Gd3Ni6Si4P2 (Immm)

The starting structure is that of SrNi2P2 (Immm), with Sr replaced by Gd, and the P on one of its sites replaced by Si.

VASP relaxed the atoms and the lattice in PBE+U, with PBE PAW potentials (Si, P, Ni_pv, Gd), a 520 eV cutoff, Gaussian smearing of 0.1 eV, U = 6 eV on Gd f and 7×7×7 k-points along the computed cell's own vectors. The spins are collinear and spin–orbit coupling is left out, so no moment has an orbital part. An atom's moment is the part within a sphere round it, so the atoms' moments needn't add up to the cell's. In a test, a search of spin orders like the one below ended with antiparallel spins for three in four known antiferromagnets, and with parallel ones for seven in eight ferromagnets.

Computing times, on virtual CPUs of a shared Intel Xeon server
Method | k-points | Work | Runs | Total CPU time
PBE+U (VASP) | 7×7×7 | 1 cell of 15 atoms, relaxed | 6 | 35 h
A total includes any relaxation, mostly from another method's geometry, and further runs for band edges, spin states, other properties or references, whose cells and meshes can differ.

The PBE+U formation energy is against the pure elements, each relaxed by the same method, and has no fitted corrections. In a test on known compounds, such values lay typically 0.05 eV per atom from measured enthalpies, and over 0.18 in one case of ten. It doesn't show whether the crystal is stable against other compounds.

The crystal is orthorhombic (Immm). Its 15-atom cell in JSON:
{"lattice_angstrom": [[3.955, 0.0, 0.0], [-1.9775, 4.7668, 5.9394], [1.9775, -4.7668, 5.9394]], "species": ["Si", "Si", "Si", "Si", "P", "P", "Ni", "Ni", "Ni", "Ni", "Ni", "Ni", "Gd", "Gd", "Gd"], "fractional": [[0.6266, 0.2936, 0.0404], [0.3734, 0.7064, 0.9596], [0.6266, 0.9596, 0.7064], [0.3734, 0.0404, 0.2936], [0.3728, 0.3728, 0.6272], [0.6272, 0.6272, 0.3728], [0.7471, 0.5836, 0.0894], [0.7552, 0.2552, 0.7448], [0.2448, 0.7448, 0.2552], [0.2529, 0.0894, 0.5836], [0.2529, 0.4164, 0.9106], [0.7471, 0.9106, 0.4164], [0.0, 0.3357, 0.3357], [0.0, 0.6643, 0.6643], [0.0, 0.0, 0.0]]}

Spin moments in μB, in the same order of atoms:
PBE+U: −0.01 0.00 0.00 −0.01 0.00 0.00 0.00 0.00 0.00 0.00 0.00 0.00 6.90 −6.90 6.90

Property | Method and value
Net spin moment of the 15-atom cell | PBE+U gives 7.14 μB
Formation energy | PBE+U gives −0.894 eV/atom
Volume | PBE+U gives 14.93 Å³ per atom

In PBE+U the state given has antiparallel spins that don't cancel, and no gap or one of under 0.1 eV. Its spins started with sizes of 7 μB on Gd. The crystal was first relaxed from a start with the spin of Gd opposed to those of the 3d metals, and two other patterns of signs were then tried at that geometry. The lower lay 5 meV per atom of Gd below the first state, so it was relaxed in its turn and is the one given. The first had parallel spins, with a net moment of 21.36 μB for this cell. So small a difference leaves the true order open. The relaxation kept the symmetry of the atoms and their starting spins. Any distortions of under 0.02 Å were then averaged out.